Relaxed structures: HfZr3O8

In HfZr3O8, every Hf atom was replaced by Ti, Ge or Nb. Each began in the structure of HfZr3O8, and the atoms and the lattice relaxed within its symmetry.

TiZr3O8 (I4/mmm), unstable to distortion according to a learned potential, relaxed in r2SCAN:
{"group": "I4/mmm", "cell": {"a": 5.023, "c": 10.039}, "sites": [["O", "16m", 0.2447, 0.2447, 0.1227], ["Ti", "2a", 0, 0, 0], ["Zr", "2b", 0, 0, 0.5], ["Zr", "4d", 0, 0.5, 0.25]]}

TiZr3O8 (I4/mmm), held on the lattice of HfZr3O8, relaxed in r2SCAN:
{"group": "I4/mmm", "cell": {"a": 5.082, "c": 10.163}, "sites": [["O", "16m", 0.245, 0.245, 0.1229], ["Ti", "2a", 0, 0, 0], ["Zr", "2b", 0, 0, 0.5], ["Zr", "4d", 0, 0.5, 0.25]]}

TiZr3O8 (I4/mmm), held on the lattice of HfZr3O8, relaxed in PBE:
{"group": "I4/mmm", "cell": {"a": 5.111, "c": 10.223}, "sites": [["O", "16m", 0.2453, 0.2453, 0.123], ["Ti", "2a", 0, 0, 0], ["Zr", "2b", 0, 0, 0.5], ["Zr", "4d", 0, 0.5, 0.25]]}
